Relaxed structures: ScInSiGeO7

In ScInSiGeO7, one O atom in 21 (site 2 of 7) was replaced by N, F or P. All runs used one cell of 33 atoms, in which the atoms and the lattice relaxed.

N substituting for O (site 2 of 7) in ScInSiGeO7 (P1), 1 in 21, spin-polarized, relaxed in PBE:
33
Lattice="5.647 0.0821 4.7025 -4.4845 -4.3273 4.7202 4.4557 -4.4251 -4.8379" pbc="T T T"
Ge 5.408 -4.346 -2.813
O 3.774 -3.977 -2.299
Si 2.22 -4.351 -1.966
O 6.335 -4.337 -1.323
O 2.094 -5.768 -1.119
O 1.741 -3.062 -1.044
Sc 3.378 -7.191 -0.154
In 0.004 -6.101 -0.097
In 3.085 -1.825 0.24
O 4.901 -2.813 0.72
O 1.421 -7.36 0.815
O 4.634 -5.811 0.806
N 1.089 -1.449 1.037
O 0.321 -4.358 1.298
O 7.027 -4.358 1.311
Ge 4.5 -4.275 1.678
O 2.781 -3.737 1.83
Si 1.361 -4.201 2.581
O 1.595 -5.561 3.408
O 5.027 -4.367 3.359
O -1.409 -4.496 3.527
O 4.316 -7.413 3.61
O 0.907 -2.929 3.568
O 4.244 -1.367 3.667
Sc 2.358 -6.979 4.536
Sc 5.47 -2.743 4.6
In 2.24 -1.634 4.743
O 3.686 -5.853 5.675
O 3.616 -2.942 5.703
O -0.67 -4.29 6.08
Ge 3.396 -4.426 6.666
O 1.717 -4.418 7.188
Si 0.129 -4.329 7.521

F substituting for O (site 2 of 7) in ScInSiGeO7 (P1), 1 in 21, relaxed in PBE:
33
Lattice="5.7412 0.031 4.7121 -4.5383 -4.3297 4.752 4.5423 -4.4008 -4.8144" pbc="T T T"
Ge 5.587 -4.334 -2.649
O 3.933 -4.198 -2.114
Si 2.313 -4.423 -1.89
O 6.554 -4.572 -1.218
O 2.058 -5.813 -1.04
O 1.904 -3.095 -0.998
In 3.655 -1.79 -0.224
Sc 3.325 -7.196 -0.082
In -0.022 -6.085 -0.005
O 1.383 -7.405 0.94
O 4.532 -5.81 0.943
O 5.086 -2.986 0.891
F 1.079 -1.485 1.204
O 7.342 -4.459 1.337
O 0.333 -4.38 1.377
Ge 4.414 -4.302 1.864
O 2.761 -3.827 2.24
Si 1.266 -4.304 2.744
O 5.242 -4.4 3.419
O 5.071 -1.253 3.436
O -1.725 -4.353 3.468
O 4.375 -7.397 3.64
O 1.292 -5.742 3.562
O 0.742 -3.077 3.746
Sc 5.736 -2.725 4.524
Sc 2.448 -7.158 4.708
In 2.018 -1.843 5.039
O 3.845 -2.848 5.491
O 3.642 -5.8 5.688
O -0.784 -4.33 6.115
Ge 3.423 -4.253 6.524
O 1.698 -3.697 6.652
Si 0.269 -4.204 7.39

P substituting for O (site 2 of 7) in ScInSiGeO7 (P1), 1 in 21, spin-polarized, relaxed in PBE:
33
Lattice="5.8119 0.2275 4.7345 -4.5723 -4.4538 4.5676 4.4171 -4.5575 -4.8055" pbc="T T T"
Ge 5.513 -4.23 -2.861
O 3.814 -3.598 -2.667
Si 2.371 -4.35 -2.146
O 2.775 -5.727 -1.409
O 6.241 -4.258 -1.247
O 1.606 -3.242 -1.223
Sc 3.434 -7.202 -0.317
In 3.652 -1.505 0.196
O 1.444 -7.333 0.63
O 4.839 -6.003 0.77
O 4.904 -3.035 1.061
P 1.351 -1.754 1.141
O 0.21 -4.589 1.232
O 7.297 -4.397 1.22
Ge 4.443 -4.607 1.768
O 2.702 -4.614 1.995
Si 1.18 -4.484 2.585
O 5.161 -4.68 3.386
O -1.488 -4.365 3.354
O 1.015 -3.068 3.465
O 4.103 -7.485 3.639
O 0.949 -5.775 3.617
O 4.408 -1.232 3.63
Sc 5.559 -2.911 4.359
Sc 2.212 -7.176 4.608
In 2.379 -1.525 4.625
In 5.373 -6.207 4.9
O 3.669 -2.951 5.48
O 3.369 -5.752 5.666
O -0.549 -4.168 5.998
Ge 3.325 -4.258 6.628
O 1.747 -4.014 7.353
Si 0.137 -4.209 7.491
